Computed properties of Rb2TeBr5Cl (I4mm)

This crystal was modelled from Rb2TeCl6 (Fm-3m) by replacing 83.3% of the Cl by Br in an ordered pattern.

How was it computed?
The DFT code relaxed the cell in LDA, with the DFT code's soft PAW datasets, plane waves to 420 eV, Gaussian smearing of 0.02 eV. A copy was also relaxed with the machine-learned potential MACE-MPA-0 and r2SCAN.

Computing times, on virtual CPUs of a shared Intel Xeon (Granite Rapids) server
Method | k-points | Work | Runs | Total CPU time
LDA | 4×4×4 | 5 cells of 9 atoms, relaxed, with phonons and permittivity | 144 | 89 min
r2SCAN | 4×4×4 | 5 cells of 9 atoms, relaxed, with phonons and permittivity | 94 | 3.6 h
MACE-MPA-0 | n/a | 5 cells of 9 atoms, relaxed, some with phonons | 118 | 1.6 min
This crystal was computed as one of a series. A total includes any relaxation, mostly from another method's geometry, and further runs for band edges, spin states, other properties or references, whose cells and meshes can differ.

A machine-learned potential finds that this structure, once disturbed, distorts and gains at least 5 meV per atom. Spin-orbit coupling is left out of the properties listed below, though the crystal holds Te. The formation energy's elemental references include the Br2 molecule.

Where are the atoms?
The crystal is tetragonal (I4mm). Its primitive cell in extended XYZ format, in Å:
9
Lattice="0 5.1946 5.1946 5.1266 0 5.1946 5.1266 5.1946 0" pbc="T T T"
Br 5.12 5.195 7.709
Br 5.12 7.709 5.195
Br 5.12 2.68 5.195
Br 5.12 5.195 2.68
Br 2.637 5.195 5.195
Cl 7.69 5.195 5.195
Rb 7.679 7.792 7.792
Rb 2.553 2.597 2.597
Te 10.227 5.195 5.195

What does the calculation predict?
Band gap (eV): LDA gives 1.64, r2SCAN gives 2.21
Formation energy (eV/atom): LDA gives −1.364, MACE-MPA-0 gives −1.258
Volume per atom (Å³): LDA gives 30.74, MACE-MPA-0 gives 37.63, r2SCAN gives 34.92
Harmonic-mean electron mass (m_e): LDA gives 0.323

In LDA the gap is indirect; the valence edge is mainly Br p; the conduction edge is mainly Te p and Br p.

What is known of its stability?
At 0 K, LDA finds it unstable, with imaginary vibration at the zone centre (down to 28i cm⁻¹).